Monoclinic Cs2BaZn2Te4 from first principles

Cs2BaZn2Te4 was built from Cs2BaZn2Se4 (C2/m) by replacing Se by Te.

Method
Structure relaxed by PBEsol in the program GPAW. Also run on that structure: the hybrid HSE06 (VASP) and PBEsol+U (VASP; U = 7.5 eV on Zn d).

Computing times, on virtual CPUs of a shared Intel Xeon server
Method | k-points | One run
PBEsol (GPAW) | 6×3×6 | 2.6 min on 6 CPUs
PBEsol+U (VASP) | 6×3×6 | not given
r2SCAN (GPAW) | 6×3×6 | 19 min on 8 CPUs
HSE06 (VASP) | 3×2×3 | not given
One run is the wall time to compute the 9-atom cell from scratch, at fixed geometry with those k-points, plus any analysis of its bands, orbitals and charges, which differs between methods.

Spin-orbit coupling is left out of the properties listed below, though the crystal holds Te.

Structure
data_Cs2BaZn2Te4
_symmetry_space_group_name_H-M 'C2/m'
_symmetry_Int_Tables_number 12
_cell_length_a 17.761
_cell_length_b 4.551
_cell_length_c 9.032
_cell_angle_alpha 90
_cell_angle_beta 111
_cell_angle_gamma 90
loop_
_atom_site_label
_atom_site_fract_x
_atom_site_fract_y
_atom_site_fract_z
Zn1 0.3297 0 0.0325
Te1 0.2092 0 0.1529
Te2 0.4714 0 0.2525
Cs1 0.1304 0 0.5495
Ba1 0 0 0

Zn has 4 Te at 2.59 to 2.76 Å.

Stability
At 0 K, PBEsol in the program VASP finds no imaginary vibration at the zone centre, though the machine-learned potential SevenNet-0+D3(BJ) finds a vibration that is very soft or unstable.

Properties
Property | Method and value
Band gap (eV) | PBEsol gives 1.22, HSE06 gives 2.14, PBEsol+U gives 1.35
Formation energy (eV/atom) | PBEsol gives −0.954
Volume per atom (Å³) | PBEsol gives 37.87
Bulk modulus (GPa) | PBEsol gives 17
Harmonic-mean hole mass (m_e) | PBEsol+U gives 0.62
Shear modulus (GPa) | PBEsol gives 11

In PBEsol the gap is direct; the valence edge is mainly Te p. BEEF-vdW in the program VASP disagrees on the volume per atom, giving 41.76 Å³. The hybrid DD-RSH-CAM in the program VASP has no result, as it needs a permittivity, and no sound one was reached.